Relaxed structures: RbK3Na2As2

Films of RbK3Na2As2 with (11-20) faces were cut to different thicknesses. Each has the bulk's composition, and bare surfaces. The in-plane lattice was held at the bulk's, and all atoms relaxed.

RbK3Na2As2 (P3m1), relaxed in r2SCAN+rVV10:
{"group": "P3m1", "cell": {"a": 5.32, "c": 10.62}, "sites": [["As", "1a", 0, 0, 0.3407], ["As", "1b", "1/3", "2/3", 0.8297], ["K", "1a", 0, 0, 0.67], ["K", "1b", "1/3", "2/3", 0.1762], ["K", "1b", "1/3", "2/3", 0.5023], ["Na", "1c", "2/3", "1/3", 0.3424], ["Na", "1c", "2/3", "1/3", 0.8262], ["Rb", "1a", 0, 0, 0.0005]]}

The (11-20) surface of RbK3Na2As2 (P3m1), 5.3 Å film, relaxed in HSE06:
16
Lattice="10.7978 0 0 0 9.2898 0 0 0 15.6625" pbc="T T F"
Rb 10.64 4.743 6.056
K 5.233 1.48 6.292
K 3.754 4.711 6.412
K 9.149 1.453 6.491
Na 7.077 6.995 6.54
Na 1.74 8.496 6.576
As 1.813 1.954 7.027
As 7.155 4.231 7.038
As 1.813 6.599 8.636
As 7.155 8.876 8.624
Na 7.077 2.35 9.122
Na 1.74 3.851 9.086
K 9.149 6.097 9.172
K 3.754 0.066 9.251
K 5.233 6.125 9.37
Rb 10.64 0.098 9.607

The (11-20) surface of RbK3Na2As2 (P3m1), 5.3 Å film, relaxed in PBEsol:
16
Lattice="10.63 0 0 0 9.2228 0 0 0 15.6625" pbc="T T F"
Rb 10.468 4.712 6.084
K 5.148 1.464 6.308
K 3.696 4.68 6.419
K 9.011 1.44 6.495
Na 6.968 6.949 6.499
Na 1.716 8.431 6.531
As 1.784 1.949 7.049
As 7.046 4.192 7.057
As 1.784 6.561 8.614
As 7.046 8.803 8.605
Na 1.716 3.819 9.131
K 3.696 0.069 9.243
Na 6.968 2.338 9.163
K 9.011 6.051 9.167
K 5.148 6.076 9.355
Rb 10.468 0.101 9.578

The (11-20) surface of RbK3Na2As2 (P3m1), 5.3 Å film, relaxed in r2SCAN:
16
Lattice="10.726 0 0 0 9.2643 0 0 0 15.6625" pbc="T T F"
Rb 10.561 4.726 6.047
K 5.191 1.479 6.291
K 3.734 4.692 6.41
K 9.099 1.457 6.496
Na 7.026 6.976 6.533
Na 1.728 8.473 6.569
As 1.805 1.948 7.042
As 7.107 4.219 7.051
As 1.805 6.58 8.621
As 7.107 8.852 8.611
Na 7.026 2.343 9.129
Na 1.728 3.841 9.093
K 9.099 6.089 9.166
K 3.734 0.06 9.252
K 5.191 6.111 9.371
Rb 10.561 0.093 9.616

The (11-20) surface of RbK3Na2As2 (P3m1), 5.3 Å film, relaxed in r2SCAN+rVV10:
16
Lattice="10.6248 0 0 0 9.2111 0 0 0 15.6625" pbc="T T F"
Rb 10.457 4.704 6.051
K 5.139 1.466 6.292
K 3.699 4.668 6.408
K 9.018 1.446 6.494
Na 6.959 6.942 6.523
Na 1.713 8.418 6.556
As 1.787 1.937 7.045
As 7.042 4.193 7.053
As 1.787 6.543 8.617
As 7.042 8.799 8.609
Na 6.959 2.336 9.14
Na 1.713 3.812 9.106
K 9.018 6.052 9.169
K 3.699 0.062 9.255
K 5.139 6.072 9.37
Rb 10.457 0.099 9.611

The (11-20) surface of RbK3Na2As2 (P3m1), 8.0 Å film, relaxed in HSE06:
24
Lattice="10.7978 0 0 0 9.2898 0 0 0 18.325" pbc="T T F"
Rb 10.386 4.435 5.262
K 4.984 1.818 5.523
As 1.739 1.915 6.523
K 8.934 1.465 6.597
As 7.09 4.278 6.556
K 3.552 4.778 6.557
Na 7.309 7.124 6.806
Na 1.994 8.362 6.756
Rb 0.053 0.104 9.162
K 3.974 0.515 9.162
Na 6.927 2.779 9.162
Na 1.657 3.402 9.162
K 9.386 5.542 9.162
K 5.466 6.027 9.162
As 2.08 6.502 9.162
As 7.361 8.968 9.162
Na 7.309 7.124 11.519
Na 1.994 8.362 11.569
K 8.934 1.465 11.728
As 1.739 1.915 11.802
As 7.09 4.278 11.769
K 3.552 4.778 11.768
K 4.984 1.818 12.802
Rb 10.386 4.435 13.063

The (11-20) surface of RbK3Na2As2 (P3m1), 8.0 Å film, relaxed in PBEsol:
24
Lattice="10.63 0 0 0 9.2228 0 0 0 18.325" pbc="T T F"
Rb 10.426 4.755 5.809
K 5.114 1.487 6.083
K 8.99 1.52 6.198
K 3.677 4.65 6.22
As 1.754 1.894 6.605
As 7.042 4.246 6.636
Na 1.829 8.243 6.737
Na 7.059 7.123 6.793
Rb 10.444 0.226 9.162
K 3.646 0.365 9.162
Na 6.967 2.676 9.162
Na 1.7 3.463 9.162
K 9.026 5.65 9.162
K 5.163 5.874 9.162
As 1.802 6.443 9.162
As 6.982 8.918 9.162
Na 7.059 7.123 11.532
Na 1.829 8.243 11.588
As 1.754 1.894 11.72
As 7.042 4.246 11.689
K 8.99 1.52 12.127
K 3.677 4.65 12.105
K 5.114 1.487 12.242
Rb 10.426 4.755 12.516

The (11-20) surface of RbK3Na2As2 (P3m1), 8.0 Å film, relaxed in r2SCAN:
24
Lattice="10.726 0 0 0 9.2643 0 0 0 18.325" pbc="T T F"
Rb 10.324 4.437 5.263
K 4.97 1.792 5.554
As 1.732 1.902 6.547
K 3.544 4.76 6.547
K 8.902 1.471 6.599
As 7.045 4.276 6.583
Na 7.245 7.123 6.809
Na 1.958 8.32 6.756
Rb 0.04 0.106 9.162
K 3.925 0.493 9.162
Na 6.877 2.762 9.162
Na 1.649 3.404 9.162
K 9.32 5.539 9.162
K 5.421 6.007 9.162
As 2.058 6.476 9.162
As 7.295 8.956 9.162
Na 7.245 7.123 11.516
Na 1.958 8.32 11.569
K 8.902 1.471 11.726
As 7.045 4.276 11.742
As 1.732 1.902 11.778
K 3.544 4.76 11.778
K 4.97 1.792 12.771
Rb 10.324 4.437 13.062

The (11-20) surface of RbK3Na2As2 (P3m1), 8.0 Å film, relaxed in r2SCAN+rVV10:
24
Lattice="10.6248 0 0 0 9.2111 0 0 0 18.325" pbc="T T F"
Rb 10.251 4.455 5.317
K 4.941 1.749 5.583
K 3.527 4.722 6.545
K 8.835 1.465 6.594
As 1.717 1.882 6.563
As 6.981 4.257 6.599
Na 7.161 7.103 6.801
Na 1.931 8.249 6.754
Rb 0.032 0.101 9.162
K 3.866 0.494 9.162
Na 6.811 2.741 9.162
Na 1.619 3.387 9.162
K 9.21 5.524 9.162
K 5.361 5.975 9.162
As 2.018 6.424 9.162
As 7.212 8.913 9.162
Na 7.161 7.103 11.524
Na 1.931 8.249 11.571
K 8.835 1.465 11.731
As 6.981 4.257 11.726
As 1.717 1.882 11.762
K 3.527 4.722 11.78
K 4.941 1.749 12.742
Rb 10.251 4.455 13.008

The (11-20) surface of RbK3Na2As2 (P3m1), 10.6 Å film, relaxed in HSE06:
32
Lattice="10.7978 0 0 0 9.2898 0 0 0 20.9875" pbc="T T F"
Rb 10.645 4.686 5.921
K 5.245 1.554 6.28
K 3.714 4.652 6.279
K 9.063 1.538 6.402
As 1.797 1.788 6.629
Na 7.062 7.231 6.584
Na 1.819 8.251 6.574
As 7.145 4.387 6.698
As 1.829 6.352 8.887
As 7.121 9.11 8.919
Na 1.824 3.349 9.037
K 8.997 6.073 9.044
K 3.593 0.092 9.16
Na 7.137 2.886 9.187
K 5.355 6.058 9.196
Rb 10.774 0.119 9.262
Rb 10.774 4.764 11.725
K 5.355 1.413 11.792
K 3.593 4.737 11.828
Na 7.137 7.531 11.8
K 8.997 1.428 11.944
Na 1.824 7.994 11.95
As 1.829 1.707 12.101
As 7.121 4.465 12.068
As 7.145 9.032 14.29
Na 7.062 2.586 14.404
Na 1.819 3.606 14.414
As 1.797 6.433 14.359
K 9.063 6.183 14.586
K 3.714 0.007 14.709
K 5.245 6.199 14.708
Rb 10.645 0.041 15.066

The (11-20) surface of RbK3Na2As2 (P3m1), 10.6 Å film, relaxed in PBEsol:
32
Lattice="10.63 0 0 0 9.2228 0 0 0 20.9875" pbc="T T F"
Rb 10.473 4.656 5.976
K 5.159 1.54 6.311
K 3.653 4.629 6.326
K 8.93 1.514 6.427
Na 6.943 7.19 6.573
Na 1.782 8.18 6.572
As 1.764 1.785 6.664
As 7.034 4.347 6.729
As 1.797 6.308 8.913
As 7.012 9.042 8.929
K 8.874 6.044 9.042
Na 1.798 3.309 9.087
K 3.549 0.083 9.157
Na 7.037 2.869 9.213
K 5.27 6.015 9.207
Rb 10.597 0.122 9.269
Rb 10.597 4.733 11.718
K 5.27 1.404 11.78
K 3.549 4.694 11.83
Na 7.037 7.48 11.774
K 8.874 1.432 11.946
Na 1.798 7.92 11.901
As 1.797 1.697 12.074
As 7.012 4.431 12.058
As 1.764 6.396 14.323
As 7.034 8.959 14.259
Na 6.943 2.579 14.414
Na 1.782 3.569 14.416
K 8.93 6.125 14.56
K 3.653 0.017 14.662
K 5.159 6.152 14.677
Rb 10.473 0.045 15.012

The (11-20) surface of RbK3Na2As2 (P3m1), 10.6 Å film, relaxed in r2SCAN:
32
Lattice="10.726 0 0 0 9.2643 0 0 0 20.9875" pbc="T T F"
Rb 10.572 4.679 5.928
K 5.209 1.552 6.287
K 3.688 4.634 6.301
K 9.013 1.54 6.416
Na 7.014 7.22 6.609
Na 1.811 8.221 6.595
As 1.787 1.779 6.656
As 7.097 4.38 6.725
As 1.821 6.327 8.911
As 7.072 9.092 8.94
Na 1.807 3.326 9.067
K 8.947 6.055 9.066
K 3.571 0.095 9.176
Na 7.087 2.882 9.202
K 5.316 6.042 9.213
Rb 10.691 0.114 9.269
Rb 10.691 4.746 11.718
K 5.316 1.41 11.774
K 3.571 4.727 11.812
Na 7.087 7.514 11.785
K 8.947 1.423 11.921
Na 1.807 7.958 11.921
As 7.072 4.459 12.047
As 1.821 1.695 12.077
As 1.787 6.412 14.332
As 7.097 9.012 14.262
Na 7.014 2.588 14.378
Na 1.811 3.588 14.392
K 9.013 6.172 14.571
K 3.688 0.002 14.686
K 5.209 6.184 14.701
Rb 10.572 0.047 15.059

The (11-20) surface of RbK3Na2As2 (P3m1), 10.6 Å film, relaxed in r2SCAN+rVV10:
32
Lattice="10.6248 0 0 0 9.2111 0 0 0 20.9875" pbc="T T F"
Rb 10.473 4.663 5.958
K 5.162 1.537 6.302
K 3.651 4.609 6.323
K 8.936 1.53 6.429
Na 6.951 7.189 6.62
Na 1.797 8.163 6.607
As 1.768 1.769 6.677
As 7.031 4.356 6.745
As 1.801 6.288 8.932
As 7.004 9.042 8.959
Na 1.788 3.296 9.094
K 8.866 6.019 9.086
K 3.538 0.098 9.188
Na 7.019 2.869 9.215
K 5.262 6.009 9.222
Rb 10.583 0.111 9.273
Rb 10.583 4.716 11.715
K 5.262 1.403 11.766
K 3.538 4.704 11.8
Na 7.019 7.474 11.772
K 8.866 1.413 11.901
Na 1.788 7.901 11.894
As 7.004 4.436 12.029
As 1.801 1.682 12.056
As 7.031 8.961 14.243
As 1.768 6.374 14.31
Na 6.951 2.584 14.367
Na 1.797 3.557 14.38
K 8.936 6.136 14.559
K 3.651 0.003 14.665
K 5.162 6.143 14.686
Rb 10.473 0.058 15.029

The (11-20) surface of RbK3Na2As2 (P3m1), 13.3 Å film, relaxed in HSE06:
40
Lattice="10.7978 0 0 0 9.2898 0 0 0 23.6499" pbc="T T F"
Rb 10.595 4.667 5.775
K 5.187 1.605 6.061
K 9.053 1.544 6.449
K 3.682 4.688 6.369
As 1.774 1.773 6.539
As 7.121 4.422 6.595
Na 1.817 8.228 6.624
Na 7.08 7.27 6.662
Na 1.769 3.263 9.027
As 1.863 6.316 9.005
As 7.144 9.154 9.036
K 3.625 0.191 9.105
Na 7.039 2.943 9.091
K 8.997 5.95 9.074
K 5.371 6.112 9.247
Rb 10.778 0.052 9.257
K 5.423 1.44 11.825
K 8.881 1.606 11.825
As 1.867 1.651 11.825
As 7.15 4.518 11.825
K 3.586 4.557 11.825
Rb 0.072 4.736 11.825
Na 7.234 7.59 11.825
Na 1.998 7.858 11.825
Rb 10.778 0.052 14.393
K 5.371 6.112 14.403
K 3.625 0.191 14.545
Na 7.039 2.943 14.559
Na 1.769 3.263 14.623
K 8.997 5.95 14.576
As 1.863 6.316 14.645
As 7.144 9.154 14.614
Na 7.08 7.27 16.988
Na 1.817 8.228 17.026
As 1.774 1.773 17.111
As 7.121 4.422 17.054
K 9.053 1.544 17.201
K 3.682 4.688 17.281
K 5.187 1.605 17.589
Rb 10.595 4.667 17.875

The (11-20) surface of RbK3Na2As2 (P3m1), 13.3 Å film, relaxed in PBEsol:
40
Lattice="10.63 0 0 0 9.2228 0 0 0 23.6499" pbc="T T F"
Rb 10.437 4.662 5.885
K 5.116 1.571 6.145
K 3.637 4.651 6.398
K 8.93 1.531 6.472
As 1.749 1.771 6.589
As 7.017 4.379 6.646
Na 1.793 8.159 6.618
Na 6.972 7.227 6.658
As 1.82 6.27 9.021
K 3.56 0.175 9.132
Na 6.935 2.917 9.128
Na 1.738 3.241 9.068
K 8.854 5.926 9.104
As 7.027 9.086 9.052
Rb 10.601 0.045 9.263
K 5.277 6.072 9.257
K 5.327 1.428 11.825
As 1.821 1.639 11.825
K 8.776 1.596 11.825
K 3.542 4.524 11.825
As 7.036 4.487 11.825
Rb 0.053 4.707 11.825
Na 7.116 7.55 11.825
Na 1.955 7.788 11.825
Rb 10.601 0.045 14.387
K 5.277 6.072 14.393
K 3.56 0.175 14.518
Na 6.935 2.917 14.522
K 8.854 5.926 14.546
Na 1.738 3.241 14.582
As 1.82 6.27 14.629
As 7.027 9.086 14.598
As 7.017 4.379 17.004
Na 6.972 7.227 16.992
Na 1.793 8.159 17.032
As 1.749 1.771 17.061
K 8.93 1.531 17.178
K 3.637 4.651 17.252
K 5.116 1.571 17.505
Rb 10.437 4.662 17.765

The (11-20) surface of RbK3Na2As2 (P3m1), 13.3 Å film, relaxed in r2SCAN:
40
Lattice="10.726 0 0 0 9.2643 0 0 0 23.6499" pbc="T T F"
Rb 10.531 4.67 5.803
K 5.161 1.594 6.096
K 3.661 4.664 6.369
K 9.006 1.548 6.451
As 1.768 1.765 6.572
As 7.076 4.413 6.634
Na 1.812 8.197 6.64
Na 7.032 7.258 6.681
Na 1.76 3.256 9.048
As 1.848 6.294 9.017
K 3.599 0.178 9.129
Na 7.001 2.93 9.113
K 8.947 5.95 9.099
As 7.09 9.132 9.051
K 5.329 6.084 9.249
Rb 10.694 0.059 9.252
K 5.379 1.445 11.825
As 1.849 1.646 11.825
K 8.836 1.579 11.825
As 7.098 4.504 11.825
K 3.556 4.566 11.825
Rb 0.053 4.717 11.825
Na 7.165 7.576 11.825
Na 1.961 7.829 11.825
Rb 10.694 0.059 14.398
K 5.329 6.084 14.401
K 3.599 0.178 14.521
Na 7.001 2.93 14.537
Na 1.76 3.256 14.602
K 8.947 5.95 14.551
As 1.848 6.294 14.633
As 7.09 9.132 14.599
As 7.076 4.413 17.016
Na 7.032 7.258 16.969
Na 1.812 8.197 17.01
As 1.768 1.765 17.078
K 9.006 1.548 17.199
K 3.661 4.664 17.281
K 5.161 1.594 17.554
Rb 10.531 4.67 17.847

The (11-20) surface of RbK3Na2As2 (P3m1), 13.3 Å film, relaxed in r2SCAN+rVV10:
40
Lattice="10.6248 0 0 0 9.2111 0 0 0 23.6499" pbc="T T F"
Rb 10.423 4.639 5.802
K 5.108 1.585 6.098
K 3.62 4.644 6.404
K 8.92 1.531 6.486
As 1.746 1.757 6.597
As 7.008 4.385 6.658
Na 6.962 7.225 6.693
Na 1.788 8.14 6.653
As 1.831 6.26 9.036
K 3.57 0.181 9.136
Na 6.932 2.91 9.132
Na 1.736 3.24 9.07
K 8.879 5.916 9.103
As 7.027 9.076 9.07
Rb 10.593 0.057 9.268
K 5.283 6.051 9.266
K 5.326 1.429 11.825
As 1.829 1.641 11.825
K 8.771 1.568 11.825
K 3.527 4.546 11.825
As 7.037 4.476 11.825
Rb 0.045 4.701 11.825
Na 7.11 7.532 11.825
Na 1.949 7.785 11.825
Rb 10.593 0.057 14.382
K 5.283 6.051 14.384
K 3.57 0.181 14.514
Na 6.932 2.91 14.517
K 8.879 5.916 14.547
Na 1.736 3.24 14.58
As 1.831 6.26 14.614
As 7.027 9.076 14.58
As 7.008 4.385 16.992
Na 6.962 7.225 16.957
Na 1.788 8.14 16.997
As 1.746 1.757 17.053
K 8.92 1.531 17.164
K 3.62 4.644 17.246
K 5.108 1.585 17.552
Rb 10.423 4.639 17.848
